Ni6InGaN (F-43m)

This crystal was built from Ni6In2N (Fm-3m) by replacing 50% of the In by Ga in an ordered pattern.

VASP relaxed the cell in r2SCAN, with PBE PAW potentials (N, Ni, Ga_d, In_d), a 520 eV cutoff, Gaussian smearing of 0.1 eV. That geometry also served for the hybrid HSE06 (VASP) and RPA@r2SCAN (VASP). A copy was also relaxed with PBEsol (VASP).

Computing times, on virtual CPUs of a shared Intel Xeon server
Method | k-points | One run
r2SCAN (VASP) | 8×8×8 | not given
PBEsol (VASP) | 8×8×8 | not given
LAK (VASP) | 8×8×8 | not given
HSE06 (VASP) | 8×8×8 | not given
RPA@r2SCAN (VASP) | n/a | not given
PBEsol+DMFT (w2dynamics) | 14×14×14 | 8.4 min on 8 CPUs
One run is the wall time to compute the 9-atom cell from scratch, at fixed geometry with those k-points, plus any analysis of its bands, orbitals and charges, which differs between methods. HSE06 (VASP) takes its exact exchange from every second k-point along each axis. The RPA's time for a cell covers about twenty starts of its program, on the primitive cell and several k-meshes, which count as one run. DMFT's k-points and times are for primitive cells, which can have fewer atoms, and one run covers its bands and all the iterations of its loop.

The properties listed below are for a state with no moment on Ni. The RPA's numerical error is about 5 meV per atom in a crystal with a clear gap and 15 in one without, or at times three times that, so it doesn't resolve smaller differences. Its formation energies count from magnetic elements whose own energies can be 0.1 to 0.2 eV per atom off. HSE06 tends to make a metal's bands too wide and its moments too large, so a GGA is often nearer to measurement. The density of states is a broadened average over interpolated bands, and can be 20% or more from the value at the Fermi level itself.

Cubic, F-43m (No. 216), with a = 7.416 Å
N 4a (0, 0, 0)
Ni 24f (0, 0, 0.253)
Ga 4d (1/4, 1/4, 3/4)
In 4c (1/4, 1/4, 1/4)

Formation energy (eV/atom): r2SCAN gives −0.172, PBEsol gives −0.231, RPA@r2SCAN gives −0.142
Volume per atom (Å³): r2SCAN gives 11.33, PBEsol gives 11.18
Density of states within 0.4 eV of E_F (states/eV per atom): r2SCAN gives 0.60, HSE06 gives 0.33, PBEsol gives 0.64

It has no band gap in r2SCAN, and the states at the Fermi level are mainly Ni d. It has none in HSE06 either. Dynamical mean-field theory (PBEsol+DMFT in w2dynamics; U = 8.9 eV and J = 0.93 eV on Ni d; a static U of 6 eV on N p) describes the paramagnet at 600 K. Such results depend on U and J, and some true Mott insulators stay metals. The paramagnet is a Fermi liquid. It has a mass enhancement of 1.4 and no large unscreened d moment.

At 0 K, the machine-learned potential MACE-MPA-0 finds no imaginary vibration in a supercell of 72 atoms. Its r2SCAN energy of mixing from Ni6In2N and Ni6Ga2N in the Fm-3m structure is +17 meV/atom. In RPA@r2SCAN (VASP), at the r2SCAN geometry, this crystal's energy of mixing from Ni6In2N and Ni6Ga2N in the Fm-3m structure is 12.7 meV/atom.